Relaxed structures: BeCdSn2SbAs3

Biaxial strain was applied to BeCdSn2SbAs3 in the (001) plane. Positive strain is tensile. Indices refer to the conventional cell of the ordered crystal (Cm). The atoms and the rest of the lattice relaxed, so that the only stress is the imposed one.

BeCdSn2SbAs3 (Cm), relaxed in SG4 (VASP):
{"group": "Cm", "cell": {"a": 8.469, "b": 8.468, "c": 7.14, "beta": 125.83}, "sites": [["As", "2a", 0.1101, 0, 0.7744], ["As", "4b", 0.1106, 0.2251, 0.2183], ["Be", "2a", 0.0219, 0, 0.0143], ["Cd", "2a", 0.4875, 0, 0.005], ["Sb", "2a", 0.1699, 0.5, 0.7878], ["Sn", "4b", 0.4947, 0.2593, 0.491]]}

BeCdSn2SbAs3 (Cm), relaxed in r2SCAN+D3(BJ) (our DFT code):
{"group": "Cm", "cell": {"a": 8.462, "b": 8.471, "c": 7.16, "beta": 125.66}, "sites": [["As", "2a", 0.1098, 0, 0.7717], ["As", "4b", 0.1121, 0.2253, 0.2214], ["Be", "2a", 0.021, 0, 0.013], ["Cd", "2a", 0.4882, 0, 0.0058], ["Sb", "2a", 0.1673, 0.5, 0.7841], ["Sn", "4b", 0.4948, 0.2593, 0.4913]]}

BeCdSn2SbAs3 (Cm), relaxed in HISS (our DFT code):
{"group": "Cm", "cell": {"a": 8.429, "b": 8.453, "c": 7.165, "beta": 125.44}, "sites": [["As", "2a", 0.3911, 0.5, 0.2316], ["As", "4b", 0.3863, 0.2743, 0.7753], ["Be", "2a", 0.4799, 0.5, 0.9877], ["Cd", "2a", 0.0112, 0.5, 0.9942], ["Sb", "2a", 0.3348, 0, 0.2195], ["Sn", "4b", 0.0051, 0.2409, 0.5082]]}

BeCdSn2SbAs3 (Cm), -1.2% biaxial strain in the (001) plane, relaxed in r2SCAN (our DFT code):
{"group": "Cm", "cell": {"a": 8.406, "b": 8.414, "c": 7.232, "beta": 124.98}, "sites": [["As", "2a", 0.3908, 0.5, 0.2298], ["As", "4b", 0.3872, 0.2747, 0.7773], ["Be", "2a", 0.4791, 0.5, 0.9874], ["Cd", "2a", 0.0118, 0.5, 0.9938], ["Sb", "2a", 0.3335, 0, 0.2172], ["Sn", "4b", 0.0051, 0.2408, 0.5086]]}

BeCdSn2SbAs3 (Cm), -1.2% biaxial strain in the (001) plane, relaxed in PBEsol (our DFT code):
{"group": "Cm", "cell": {"a": 8.374, "b": 8.372, "c": 7.191, "beta": 125.1}, "sites": [["As", "2a", 0.1101, 0, 0.7732], ["As", "4b", 0.1112, 0.2254, 0.2196], ["Be", "2a", 0.0215, 0, 0.0134], ["Cd", "2a", 0.4879, 0, 0.0056], ["Sb", "2a", 0.1687, 0.5, 0.786], ["Sn", "4b", 0.4948, 0.2591, 0.4912]]}

BeCdSn2SbAs3 (Cm), -1.2% biaxial strain in the (001) plane, relaxed in HISS (our DFT code):
{"group": "Cm", "cell": {"a": 8.326, "b": 8.352, "c": 7.192, "beta": 124.79}, "sites": [["As", "2a", 0.1087, 0, 0.7678], ["As", "4b", 0.1138, 0.2254, 0.2253], ["Be", "2a", 0.0202, 0, 0.0118], ["Cd", "2a", 0.4892, 0, 0.0067], ["Sb", "2a", 0.165, 0.5, 0.7796], ["Sn", "4b", 0.4946, 0.2591, 0.4918]]}

BeCdSn2SbAs3 (Cm), -2.4% biaxial strain in the (001) plane, relaxed in r2SCAN (our DFT code):
{"group": "Cm", "cell": {"a": 8.304, "b": 8.312, "c": 7.262, "beta": 124.32}, "sites": [["As", "2a", 0.392, 0.5, 0.2311], ["As", "4b", 0.3864, 0.2749, 0.7765], ["Be", "2a", 0.4792, 0.5, 0.9877], ["Cd", "2a", 0.0125, 0.5, 0.9934], ["Sb", "2a", 0.334, 0, 0.2178], ["Sn", "4b", 0.0048, 0.2411, 0.5085]]}

BeCdSn2SbAs3 (Cm), -2.4% biaxial strain in the (001) plane, relaxed in PBEsol (our DFT code):
{"group": "Cm", "cell": {"a": 8.272, "b": 8.27, "c": 7.225, "beta": 124.41}, "sites": [["As", "2a", 0.1087, 0, 0.7716], ["As", "4b", 0.112, 0.2253, 0.2205], ["Be", "2a", 0.0216, 0, 0.0134], ["Cd", "2a", 0.487, 0, 0.0059], ["Sb", "2a", 0.1684, 0.5, 0.7854], ["Sn", "4b", 0.4952, 0.2588, 0.4913]]}

BeCdSn2SbAs3 (Cm), -2.4% biaxial strain in the (001) plane, relaxed in HISS (our DFT code):
{"group": "Cm", "cell": {"a": 8.225, "b": 8.251, "c": 7.22, "beta": 124.17}, "sites": [["As", "2a", 0.1074, 0, 0.7663], ["As", "4b", 0.1147, 0.2252, 0.2261], ["Be", "2a", 0.02, 0, 0.0115], ["Cd", "2a", 0.4884, 0, 0.0072], ["Sb", "2a", 0.1644, 0.5, 0.7792], ["Sn", "4b", 0.4952, 0.2589, 0.4918]]}

BeCdSn2SbAs3 (Cm), -3.6% biaxial strain in the (001) plane, relaxed in r2SCAN (our DFT code):
{"group": "Cm", "cell": {"a": 8.202, "b": 8.21, "c": 7.291, "beta": 123.67}, "sites": [["As", "2a", 0.393, 0.5, 0.2325], ["As", "4b", 0.3857, 0.2751, 0.7757], ["Be", "2a", 0.4792, 0.5, 0.9881], ["Cd", "2a", 0.0131, 0.5, 0.9929], ["Sb", "2a", 0.3343, 0, 0.2182], ["Sn", "4b", 0.0045, 0.2413, 0.5085]]}

BeCdSn2SbAs3 (Cm), -3.6% biaxial strain in the (001) plane, relaxed in PBEsol (our DFT code):
{"group": "Cm", "cell": {"a": 8.17, "b": 8.169, "c": 7.257, "beta": 123.74}, "sites": [["As", "2a", 0.1075, 0, 0.7702], ["As", "4b", 0.1128, 0.225, 0.2214], ["Be", "2a", 0.0216, 0, 0.0131], ["Cd", "2a", 0.4863, 0, 0.0063], ["Sb", "2a", 0.168, 0.5, 0.7849], ["Sn", "4b", 0.4955, 0.2586, 0.4914]]}

BeCdSn2SbAs3 (Cm), -3.6% biaxial strain in the (001) plane, relaxed in SG4 (VASP):
{"group": "Cm", "cell": {"a": 8.164, "b": 8.163, "c": 7.246, "beta": 123.72}, "sites": [["As", "2a", 0.106, 0, 0.7696], ["As", "4b", 0.1133, 0.2245, 0.2212], ["Be", "2a", 0.0219, 0, 0.0134], ["Cd", "2a", 0.4852, 0, 0.0062], ["Sb", "2a", 0.1687, 0.5, 0.786], ["Sn", "4b", 0.4958, 0.2585, 0.4912]]}

BeCdSn2SbAs3 (Cm), -3.6% biaxial strain in the (001) plane, relaxed in r2SCAN+D3(BJ) (our DFT code):
{"group": "Cm", "cell": {"a": 8.158, "b": 8.166, "c": 7.252, "beta": 123.66}, "sites": [["As", "2a", 0.3933, 0.5, 0.2323], ["As", "4b", 0.3857, 0.2754, 0.7761], ["Be", "2a", 0.4792, 0.5, 0.9881], ["Cd", "2a", 0.0133, 0.5, 0.9927], ["Sb", "2a", 0.334, 0, 0.2176], ["Sn", "4b", 0.0044, 0.2414, 0.5086]]}

BeCdSn2SbAs3 (Cm), -3.6% biaxial strain in the (001) plane, relaxed in HISS (our DFT code):
{"group": "Cm", "cell": {"a": 8.124, "b": 8.149, "c": 7.248, "beta": 123.54}, "sites": [["As", "2a", 0.1065, 0, 0.7653], ["As", "4b", 0.1153, 0.225, 0.2268], ["Be", "2a", 0.0199, 0, 0.0112], ["Cd", "2a", 0.4879, 0, 0.0077], ["Sb", "2a", 0.1641, 0.5, 0.7787], ["Sn", "4b", 0.4954, 0.2587, 0.4918]]}

BeCdSn2SbAs3 (Cm), -3.6% biaxial strain in the (001) plane, other dimensions held, relaxed in r2SCAN (our DFT code):
{"group": "Cm", "cell": {"a": 8.202, "b": 8.21, "c": 7.115, "beta": 124.66}, "sites": [["As", "2a", 0.107, 0, 0.7698], ["As", "4b", 0.1133, 0.2244, 0.2217], ["Be", "2a", 0.0209, 0, 0.0126], ["Cd", "2a", 0.4865, 0, 0.0069], ["Sb", "2a", 0.1676, 0.5, 0.7849], ["Sn", "4b", 0.4957, 0.2588, 0.4912]]}

BeCdSn2SbAs3 (Cm), -3.6% biaxial strain in the (001) plane, other dimensions held, relaxed in PBEsol (our DFT code):
{"group": "Cm", "cell": {"a": 8.17, "b": 8.169, "c": 7.071, "beta": 124.8}, "sites": [["As", "2a", 0.1081, 0, 0.7729], ["As", "4b", 0.1116, 0.2245, 0.2188], ["Be", "2a", 0.0215, 0, 0.0133], ["Cd", "2a", 0.4864, 0, 0.0062], ["Sb", "2a", 0.17, 0.5, 0.788], ["Sn", "4b", 0.4954, 0.2588, 0.491]]}

BeCdSn2SbAs3 (Cm), -3.6% biaxial strain in the (001) plane, other dimensions held, relaxed in HISS (our DFT code):
{"group": "Cm", "cell": {"a": 8.124, "b": 8.149, "c": 7.08, "beta": 124.47}, "sites": [["As", "2a", 0.1073, 0, 0.768], ["As", "4b", 0.1137, 0.2243, 0.2241], ["Be", "2a", 0.0205, 0, 0.0118], ["Cd", "2a", 0.4884, 0, 0.0076], ["Sb", "2a", 0.1665, 0.5, 0.7814], ["Sn", "4b", 0.4949, 0.2589, 0.4915]]}
